Crystal record: Ba2HfSnSe6 (P-3m1)

Ba2HfSnSe6 was derived from Ba2HfZrSe6 (P-3m1; itself made from BaZrSe3 by substitution) by replacing Zr by Sn.

We optimised the atoms and lattice with plane-wave PBEsol in VASP, keeping the symmetry. We then ran r2SCAN (VASP) on the result. For comparison we relaxed it with the machine-learned potential SevenNet-l3i5.

Computing times, on virtual CPUs of a shared server
Method | k-points | One run
PBEsol (VASP) | 5×5×5 | 3.5 min on 1 CPU
r2SCAN (VASP) | 5×5×5 | 4.5 min on 2 CPUs
SevenNet-l3i5 | n/a | under 1 s on 1 CPU
One run is the wall time to compute the 10-atom cell from scratch, at fixed geometry with those k-points, plus any analysis of its bands, orbitals and charges, which differs between methods.

A machine-learned potential finds that this structure, once disturbed, distorts and gains at least 36 meV per atom.

The crystal is trigonal (P-3m1). Its primitive cell in POSCAR format:
Ba2HfSnSe6
1.0
7.1307 0 0
-3.5654 6.1754 0
0 0 6.2453
Se Sn Ba Hf
6 1 2 1
Direct
0.8241 0.6482 0.7506
0.3518 0.1759 0.7506
0.8241 0.1759 0.7506
0.1759 0.3518 0.2494
0.6482 0.8241 0.2494
0.1759 0.8241 0.2494
0 0 0.5
0.6667 0.3333 0.2793
0.3333 0.6667 0.7207
0 0 0

At 0 K, SevenNet-l3i5 finds it unstable against strain.

Band gap (eV): PBEsol gives 0.00, r2SCAN gives 0.13
Formation energy (eV/atom): PBEsol gives −1.281, SevenNet-l3i5 gives −1.317
Volume per atom (Å³): PBEsol gives 27.50, SevenNet-l3i5 gives 29.87

It has no band gap in PBEsol.